Tetragonal YScPb from first principles

YScPb was derived from YScGe (I4/mmm; itself made from LaScSi by substitution) by replacing Ge by Pb.

Method
We optimised the atoms and lattice with plane-wave PBE in our DFT code, keeping the symmetry. For comparison we relaxed it with the machine-learned potential PET-OMat-S, r2SCAN (our DFT code) and PBEsol (VASP).

Computing times, on virtual CPUs of a shared Intel Xeon (Granite Rapids) server
Method | k-points | One run
PBE (our DFT code) | 8×8×8 | 64 s on 1 CPU
PBEsol (VASP) | 8×8×8 | not given
r2SCAN (our DFT code) | 8×8×8 | 75 s on 1 CPU
PET-OMat-S | n/a | under 1 s on 1 CPU
One run is the wall time to compute the 6-atom cell from scratch, at fixed geometry with those k-points, plus any analysis of its bands, orbitals and charges, which differs between methods.

The density of states is a broadened average over interpolated bands, and can be 20% or more from the value at the Fermi level itself.

Structure
The crystal is tetragonal (I4/mmm). Its primitive cell in extended XYZ format, in Å:
6
Lattice="0 -4.4937 0 -4.4937 0 0 2.2468 -2.2468 -8.1762" pbc="T T T"
Sc 0 -2.247 0
Sc -2.247 0 0
Pb -2.247 -2.247 -6.012
Pb 0 -4.494 -2.164
Y -2.247 -2.247 -2.815
Y 0 -4.494 -5.361

Properties
Property | PBE | PET-OMat-S | r2SCAN | PBEsol
Formation energy (eV/atom) | −0.489 | −0.484 | −0.651 | −0.508
Volume per atom (Å³) | 27.52 | 27.54 | 27.22 | 26.46
Bulk modulus (GPa) | 60 | 57 | n/a | n/a
Density of states at E_F (states/eV per atom) | 1.33 | n/a | 1.18 | 1.33
Shear modulus (GPa) | 35 | 33 | n/a | n/a
Highest phonon at Γ (cm⁻¹) | 211 | 202 | n/a | n/a

It has no band gap in PBE, and the states at the Fermi level are mainly Sc d and Y d.

Stability
At 0 K, PBE finds no imaginary vibration at the zone centre, though PET-OMat-S finds it unstable, with imaginary vibration in a supercell of 24 atoms (down to 40i cm⁻¹).